Relaxed structures: Ir

In pure Ir, a fraction x of the Ir atoms was replaced by Co. Every composition used one cell of 4 atoms, and the atoms and the lattice relaxed.

CoIr (P4/mmm), spin-polarized, relaxed in PBE (VASP):
{"group": "P4/mmm", "cell": {"a": 2.649, "c": 3.595}, "sites": [["Co", "1a", 0, 0, 0], ["Ir", "1d", 0.5, 0.5, 0.5]]}

Co3Ir (Pm-3m), spin-polarized, relaxed in PBE (VASP):
{"group": "Pm-3m", "cell": {"a": 3.625}, "sites": [["Co", "3d", 0, 0, 0.5], ["Ir", "1b", 0.5, 0.5, 0.5]]}

Co (Fm-3m), spin-polarized, relaxed in PBE (VASP):
{"group": "Fm-3m", "cell": {"a": 3.516}, "sites": [["Co", "4a", 0, 0, 0]]}
